SbTaCl8 (P2)

This crystal was modelled from InTaCl8 (P2; itself made from HfCl4 by substitution) by replacing In by Sb.

Method
Structure relaxed by PBE+D3(BJ) in the program GPAW. Also run on that structure: the hybrid HSE03 (VASP). Relaxed separately: the machine-learned potential PET-OMAD-S+D3(BJ).

Computing times, on virtual CPUs of a shared server
Method | k-points | One run
PBE+D3(BJ) (GPAW) | 5×4×5 | 3 min on 4 CPUs
r2SCAN+rVV10 (VASP) | 5×4×5 | not given
HSE03 (VASP) | 3×2×3 | not given
PET-OMAD-S+D3(BJ) | n/a | under 1 s on 1 CPU
One run is the wall time to compute the 10-atom cell from scratch, at fixed geometry with those k-points, plus any analysis of its bands, orbitals and charges, which differs between methods.

The cell's proportions changed by 24% as it relaxed. The HSE03 k-mesh misses a band edge, which was reached by a step of 0.08 eV along the PBE+D3(BJ) bands. In PBE+D3(BJ), the conduction edge lies off the points of symmetry and was only roughly located, which at times puts the electron mass 10% or more off.

Properties
Method | Band gap (eV) | Formation energy (eV/atom) | Volume per atom (Å³) | Harmonic-mean electron mass (m_e)
PBE+D3(BJ) | 1.98 | −1.265 | 28.63 | 2.285
HSE03 | 2.59 | n/a | n/a | n/a
PET-OMAD-S+D3(BJ) | n/a | −1.222 | 26.67 | n/a

In PBE+D3(BJ) the gap is nearly direct; the valence edge is mainly Cl p; the conduction edge is mainly Ta d.

Stability
At 0 K, PET-OMAD-S+D3(BJ) finds almost no stiffness against one strain.

Structure
The crystal is monoclinic (P2). Its primitive cell in fractional coordinates:
a, b, c = 6.564, 7.436, 6.227 Å; α, β, γ = 90°, 109.62°, 90°
Cl 0.2118 0.6342 0.2608
Cl 0.7882 0.6342 0.7392
Cl 0.7693 0.8576 0.2646
Cl 0.2307 0.8576 0.7354
Cl 0.718 0.1153 0.7651
Cl 0.282 0.1153 0.2349
Cl 0.7825 0.4026 0.2709
Cl 0.2175 0.4026 0.7291
Sb 0.5 0.3254 0.5
Ta 0 0.6553 0.5